Relaxed structures: V2B3

Biaxial strain was applied to V2B3 in the (001) plane. Positive strain is tensile. The atoms and the rest of the lattice relaxed, so that the only stress is the imposed one.

V2B3 (Cmcm), relaxed in SOGGA11 (VASP):
{"group": "Cmcm", "cell": {"a": 3.132, "b": 18.586, "c": 3.003}, "sites": [["B", "4c", 0, 0.3325, 0.25], ["B", "4c", 0, 0.3827, 0.75], ["B", "4c", 0, 0.4765, 0.75], ["V", "4c", 0, 0.0704, 0.75], ["V", "4c", 0, 0.2049, 0.25]]}

V2B3 (Cmcm), relaxed in r2SCAN+D3(BJ) (our DFT code):
{"group": "Cmcm", "cell": {"a": 3.004, "b": 18.258, "c": 2.957}, "sites": [["B", "4c", 0, 0.331, 0.25], ["B", "4c", 0, 0.3823, 0.75], ["B", "4c", 0, 0.4764, 0.75], ["V", "4c", 0, 0.0707, 0.75], ["V", "4c", 0, 0.2051, 0.25]]}

V2B3 (Cmcm), -2% biaxial strain in the (001) plane, relaxed in r2SCAN (our DFT code):
{"group": "Cmcm", "cell": {"a": 2.961, "b": 17.971, "c": 2.991}, "sites": [["B", "4c", 0, 0.3311, 0.25], ["B", "4c", 0, 0.3822, 0.75], ["B", "4c", 0, 0.4766, 0.75], ["V", "4c", 0, 0.0707, 0.75], ["V", "4c", 0, 0.2054, 0.25]]}

V2B3 (Cmcm), -2% biaxial strain in the (001) plane, relaxed in PBEsol (our DFT code):
{"group": "Cmcm", "cell": {"a": 2.94, "b": 17.929, "c": 2.985}, "sites": [["B", "4c", 0, 0.3309, 0.25], ["B", "4c", 0, 0.3821, 0.75], ["B", "4c", 0, 0.4766, 0.75], ["V", "4c", 0, 0.0707, 0.75], ["V", "4c", 0, 0.2054, 0.25]]}

V2B3 (Cmcm), -2% biaxial strain in the (001) plane, relaxed in r2SCAN+D3(BJ) (our DFT code):
{"group": "Cmcm", "cell": {"a": 2.944, "b": 17.893, "c": 2.978}, "sites": [["B", "4c", 0, 0.3311, 0.25], ["B", "4c", 0, 0.3822, 0.75], ["B", "4c", 0, 0.4766, 0.75], ["V", "4c", 0, 0.0706, 0.75], ["V", "4c", 0, 0.2055, 0.25]]}

V2B3 (Cmcm), -2% biaxial strain in the (001) plane, relaxed in HSE06 (our DFT code):
{"group": "Cmcm", "cell": {"a": 2.936, "b": 17.878, "c": 2.98}, "sites": [["B", "4c", 0, 0.3307, 0.25], ["B", "4c", 0, 0.3821, 0.75], ["B", "4c", 0, 0.4765, 0.75], ["V", "4c", 0, 0.0707, 0.75], ["V", "4c", 0, 0.2056, 0.25]]}

V2B3 (Cmcm), -1% biaxial strain in the (001) plane, relaxed in r2SCAN (our DFT code):
{"group": "Cmcm", "cell": {"a": 2.992, "b": 18.155, "c": 2.98}, "sites": [["B", "4c", 0, 0.331, 0.75], ["B", "4c", 0, 0.3822, 0.25], ["B", "4c", 0, 0.4765, 0.25], ["V", "4c", 0, 0.0707, 0.25], ["V", "4c", 0, 0.2052, 0.75]]}

V2B3 (Cmcm), -1% biaxial strain in the (001) plane, relaxed in PBEsol (our DFT code):
{"group": "Cmcm", "cell": {"a": 2.97, "b": 18.112, "c": 2.974}, "sites": [["B", "4c", 0, 0.3309, 0.75], ["B", "4c", 0, 0.3821, 0.25], ["B", "4c", 0, 0.4765, 0.25], ["V", "4c", 0, 0.0707, 0.25], ["V", "4c", 0, 0.2053, 0.75]]}

V2B3 (Cmcm), -1% biaxial strain in the (001) plane, relaxed in r2SCAN+D3(BJ) (our DFT code):
{"group": "Cmcm", "cell": {"a": 2.974, "b": 18.076, "c": 2.967}, "sites": [["B", "4c", 0, 0.331, 0.25], ["B", "4c", 0, 0.3822, 0.75], ["B", "4c", 0, 0.4765, 0.75], ["V", "4c", 0, 0.0707, 0.75], ["V", "4c", 0, 0.2053, 0.25]]}

V2B3 (Cmcm), -1% biaxial strain in the (001) plane, relaxed in HSE06 (our DFT code):
{"group": "Cmcm", "cell": {"a": 2.966, "b": 18.061, "c": 2.969}, "sites": [["B", "4c", 0, 0.3306, 0.25], ["B", "4c", 0, 0.3822, 0.75], ["B", "4c", 0, 0.4764, 0.75], ["V", "4c", 0, 0.0707, 0.75], ["V", "4c", 0, 0.2054, 0.25]]}

V2B3 (Cmcm), +1% biaxial strain in the (001) plane, relaxed in r2SCAN (our DFT code):
{"group": "Cmcm", "cell": {"a": 3.052, "b": 18.521, "c": 2.959}, "sites": [["B", "4c", 0, 0.331, 0.75], ["B", "4c", 0, 0.3824, 0.25], ["B", "4c", 0, 0.4763, 0.25], ["V", "4c", 0, 0.0707, 0.25], ["V", "4c", 0, 0.2049, 0.75]]}

V2B3 (Cmcm), +1% biaxial strain in the (001) plane, relaxed in PBEsol (our DFT code):
{"group": "Cmcm", "cell": {"a": 3.03, "b": 18.478, "c": 2.951}, "sites": [["B", "4c", 0, 0.3308, 0.25], ["B", "4c", 0, 0.3823, 0.75], ["B", "4c", 0, 0.4762, 0.75], ["V", "4c", 0, 0.0707, 0.75], ["V", "4c", 0, 0.2049, 0.25]]}

V2B3 (Cmcm), +1% biaxial strain in the (001) plane, relaxed in r2SCAN+D3(BJ) (our DFT code):
{"group": "Cmcm", "cell": {"a": 3.034, "b": 18.441, "c": 2.946}, "sites": [["B", "4c", 0, 0.331, 0.25], ["B", "4c", 0, 0.3824, 0.75], ["B", "4c", 0, 0.4763, 0.75], ["V", "4c", 0, 0.0707, 0.75], ["V", "4c", 0, 0.2049, 0.25]]}

V2B3 (Cmcm), +1% biaxial strain in the (001) plane, relaxed in HSE06 (our DFT code):
{"group": "Cmcm", "cell": {"a": 3.026, "b": 18.425, "c": 2.947}, "sites": [["B", "4c", 0, 0.3305, 0.25], ["B", "4c", 0, 0.3823, 0.75], ["B", "4c", 0, 0.4761, 0.75], ["V", "4c", 0, 0.0707, 0.75], ["V", "4c", 0, 0.2051, 0.25]]}

V2B3 (Cmcm), +2% biaxial strain in the (001) plane, relaxed in r2SCAN (our DFT code):
{"group": "Cmcm", "cell": {"a": 3.082, "b": 18.705, "c": 2.949}, "sites": [["B", "4c", 0, 0.3311, 0.25], ["B", "4c", 0, 0.3824, 0.75], ["B", "4c", 0, 0.4762, 0.75], ["V", "4c", 0, 0.0707, 0.75], ["V", "4c", 0, 0.2046, 0.25]]}

V2B3 (Cmcm), +2% biaxial strain in the (001) plane, relaxed in PBEsol (our DFT code):
{"group": "Cmcm", "cell": {"a": 3.06, "b": 18.661, "c": 2.941}, "sites": [["B", "4c", 0, 0.3308, 0.75], ["B", "4c", 0, 0.3823, 0.25], ["B", "4c", 0, 0.4761, 0.25], ["V", "4c", 0, 0.0707, 0.25], ["V", "4c", 0, 0.2046, 0.75]]}

V2B3 (Cmcm), +2% biaxial strain in the (001) plane, relaxed in SOGGA11 (VASP):
{"group": "Cmcm", "cell": {"a": 3.194, "b": 18.958, "c": 2.983}, "sites": [["B", "4c", 0, 0.333, 0.75], ["B", "4c", 0, 0.3828, 0.25], ["B", "4c", 0, 0.4765, 0.25], ["V", "4c", 0, 0.0704, 0.25], ["V", "4c", 0, 0.2045, 0.75]]}

V2B3 (Cmcm), +2% biaxial strain in the (001) plane, relaxed in r2SCAN+D3(BJ) (our DFT code):
{"group": "Cmcm", "cell": {"a": 3.064, "b": 18.624, "c": 2.936}, "sites": [["B", "4c", 0, 0.331, 0.75], ["B", "4c", 0, 0.3824, 0.25], ["B", "4c", 0, 0.4762, 0.25], ["V", "4c", 0, 0.0707, 0.25], ["V", "4c", 0, 0.2047, 0.75]]}

V2B3 (Cmcm), +2% biaxial strain in the (001) plane, relaxed in HSE06 (our DFT code):
{"group": "Cmcm", "cell": {"a": 3.056, "b": 18.608, "c": 2.937}, "sites": [["B", "4c", 0, 0.3304, 0.25], ["B", "4c", 0, 0.3823, 0.75], ["B", "4c", 0, 0.476, 0.75], ["V", "4c", 0, 0.0707, 0.75], ["V", "4c", 0, 0.205, 0.25]]}

V2B3 (Cmcm), +2% biaxial strain in the (001) plane, other dimensions held, relaxed in r2SCAN (our DFT code):
{"group": "Cmcm", "cell": {"a": 3.082, "b": 18.705, "c": 2.97}, "sites": [["B", "4c", 0, 0.3312, 0.25], ["B", "4c", 0, 0.3824, 0.75], ["B", "4c", 0, 0.4762, 0.75], ["V", "4c", 0, 0.0707, 0.75], ["V", "4c", 0, 0.2046, 0.25]]}

V2B3 (Cmcm), +2% biaxial strain in the (001) plane, other dimensions held, relaxed in PBEsol (our DFT code):
{"group": "Cmcm", "cell": {"a": 3.06, "b": 18.661, "c": 2.962}, "sites": [["B", "4c", 0, 0.3309, 0.75], ["B", "4c", 0, 0.3823, 0.25], ["B", "4c", 0, 0.4762, 0.25], ["V", "4c", 0, 0.0707, 0.25], ["V", "4c", 0, 0.2047, 0.75]]}

V2B3 (Cmcm), +2% biaxial strain in the (001) plane, other dimensions held, relaxed in r2SCAN+D3(BJ) (our DFT code):
{"group": "Cmcm", "cell": {"a": 3.064, "b": 18.624, "c": 2.957}, "sites": [["B", "4c", 0, 0.3311, 0.75], ["B", "4c", 0, 0.3824, 0.25], ["B", "4c", 0, 0.4762, 0.25], ["V", "4c", 0, 0.0707, 0.25], ["V", "4c", 0, 0.2048, 0.75]]}

V2B3 (Cmcm), +2% biaxial strain in the (001) plane, other dimensions held, relaxed in HSE06 (our DFT code):
{"group": "Cmcm", "cell": {"a": 3.056, "b": 18.608, "c": 2.958}, "sites": [["B", "4c", 0, 0.3305, 0.25], ["B", "4c", 0, 0.3823, 0.75], ["B", "4c", 0, 0.4761, 0.75], ["V", "4c", 0, 0.0707, 0.75], ["V", "4c", 0, 0.205, 0.25]]}
